Relaxed structures: Ca5Ga3

In Ca5Ga3, one Ca atom in 20 (4-fold site) was replaced by Na, Sr or Ba. All runs used one cell of 32 atoms, in which the atoms and the lattice relaxed.

Na substituting for Ca (4-fold site) in Ca5Ga3 (Fmmm), 1 in 20, relaxed in r2SCAN:
{"group": "C2/m", "cell": {"a": 11.189, "b": 14.85, "c": 11.208, "beta": 90.05}, "sites": [["Ca", "2b", 0, 0.5, 0], ["Ca", "2c", 0, 0, 0.5], ["Ca", "2d", 0, 0.5, 0.5], ["Ca", "8j", 0.0689, 0.1411, 0.7543], ["Ca", "8j", 0.0696, 0.356, 0.251], ["Ca", "8j", 0.2449, 0.1411, 0.068], ["Ca", "8j", 0.2498, 0.3562, 0.5707], ["Ga", "4g", 0, 0.2575, 0], ["Ga", "4h", 0, 0.25, 0.5], ["Ga", "4i", 0.1397, 0.5, 0.751], ["Ga", "4i", 0.1433, 0, 0.2543], ["Ga", "4i", 0.2462, 0.5, 0.1439], ["Ga", "4i", 0.2494, 0, 0.6395], ["Na", "2a", 0, 0, 0]]}

Na substituting for Ca (4-fold site) in Ca5Ga3 (Fmmm), 1 in 20, relaxed in PBEsol:
{"group": "C2/m", "cell": {"a": 11.041, "b": 14.72, "c": 11.08, "beta": 90.01}, "sites": [["Ca", "2b", 0, 0.5, 0], ["Ca", "2c", 0, 0, 0.5], ["Ca", "2d", 0, 0.5, 0.5], ["Ca", "8j", 0.0714, 0.1425, 0.7539], ["Ca", "8j", 0.0723, 0.3547, 0.2516], ["Ca", "8j", 0.245, 0.1424, 0.0704], ["Ca", "8j", 0.2495, 0.3549, 0.5733], ["Ga", "4g", 0, 0.258, 0], ["Ga", "4h", 0, 0.2496, 0.5], ["Ga", "4i", 0.1368, 0.5, 0.751], ["Ga", "4i", 0.1407, 0, 0.2539], ["Ga", "4i", 0.2461, 0.5, 0.1415], ["Ga", "4i", 0.2493, 0, 0.6368], ["Na", "2a", 0, 0, 0]]}

Sr substituting for Ca (4-fold site) in Ca5Ga3 (Fmmm), 1 in 20, relaxed in r2SCAN:
{"group": "C2/m", "cell": {"a": 11.228, "b": 14.901, "c": 11.234, "beta": 90.08}, "sites": [["Ca", "2b", 0, 0.5, 0], ["Ca", "2c", 0, 0, 0.5], ["Ca", "2d", 0, 0.5, 0.5], ["Ca", "8j", 0.0706, 0.3562, 0.7499], ["Ca", "8j", 0.072, 0.1442, 0.2533], ["Ca", "8j", 0.2464, 0.3555, 0.073], ["Ca", "8j", 0.2495, 0.3565, 0.4295], ["Ga", "4g", 0, 0.2493, 0], ["Ga", "4h", 0, 0.2505, 0.5], ["Ga", "4i", 0.14, 0.5, 0.2508], ["Ga", "4i", 0.1423, 0, 0.7458], ["Ga", "4i", 0.2456, 0.5, 0.8579], ["Ga", "4i", 0.2498, 0.5, 0.6406], ["Sr", "2a", 0, 0, 0]]}

Sr substituting for Ca (4-fold site) in Ca5Ga3 (Fmmm), 1 in 20, relaxed in PBEsol:
{"group": "C2/m", "cell": {"a": 11.102, "b": 14.725, "c": 11.113, "beta": 90.05}, "sites": [["Ca", "2b", 0, 0.5, 0], ["Ca", "2c", 0, 0, 0.5], ["Ca", "2d", 0, 0.5, 0.5], ["Ca", "8j", 0.0725, 0.3551, 0.7498], ["Ca", "8j", 0.0739, 0.145, 0.2532], ["Ca", "8j", 0.2466, 0.3546, 0.0748], ["Ca", "8j", 0.2495, 0.3555, 0.4276], ["Ga", "4g", 0, 0.2491, 0], ["Ga", "4h", 0, 0.2504, 0.5], ["Ga", "4i", 0.1376, 0.5, 0.2504], ["Ga", "4i", 0.1404, 0, 0.7457], ["Ga", "4i", 0.2455, 0.5, 0.8598], ["Ga", "4i", 0.2498, 0.5, 0.6383], ["Sr", "2a", 0, 0, 0]]}

Ba substituting for Ca (4-fold site) in Ca5Ga3 (Fmmm), 1 in 20, relaxed in r2SCAN:
{"group": "C2/m", "cell": {"a": 11.225, "b": 15.0, "c": 11.223, "beta": 90.02}, "sites": [["Ba", "2a", 0, 0, 0], ["Ca", "2b", 0, 0.5, 0], ["Ca", "2c", 0, 0, 0.5], ["Ca", "2d", 0, 0.5, 0.5], ["Ca", "8j", 0.0711, 0.3557, 0.2503], ["Ca", "8j", 0.0727, 0.1452, 0.7442], ["Ca", "8j", 0.2437, 0.3544, 0.9261], ["Ca", "8j", 0.2492, 0.356, 0.5704], ["Ga", "4g", 0, 0.2505, 0], ["Ga", "4h", 0, 0.2514, 0.5], ["Ga", "4i", 0.139, 0.5, 0.7499], ["Ga", "4i", 0.1436, 0, 0.2586], ["Ga", "4i", 0.2421, 0.5, 0.1432], ["Ga", "4i", 0.2499, 0, 0.6393]]}

Ba substituting for Ca (4-fold site) in Ca5Ga3 (Fmmm), 1 in 20, relaxed in PBEsol:
{"group": "C2/m", "cell": {"a": 11.083, "b": 14.84, "c": 11.093, "beta": 90.07}, "sites": [["Ba", "2a", 0, 0, 0], ["Ca", "2b", 0, 0.5, 0], ["Ca", "2c", 0, 0, 0.5], ["Ca", "2d", 0, 0.5, 0.5], ["Ca", "8j", 0.073, 0.3544, 0.7496], ["Ca", "8j", 0.0744, 0.1459, 0.2553], ["Ca", "8j", 0.2444, 0.3536, 0.0756], ["Ca", "8j", 0.2491, 0.355, 0.4277], ["Ga", "4g", 0, 0.2498, 0], ["Ga", "4h", 0, 0.2512, 0.5], ["Ga", "4i", 0.136, 0.5, 0.25], ["Ga", "4i", 0.1418, 0, 0.7424], ["Ga", "4i", 0.2422, 0.5, 0.8588], ["Ga", "4i", 0.2495, 0, 0.3631]]}
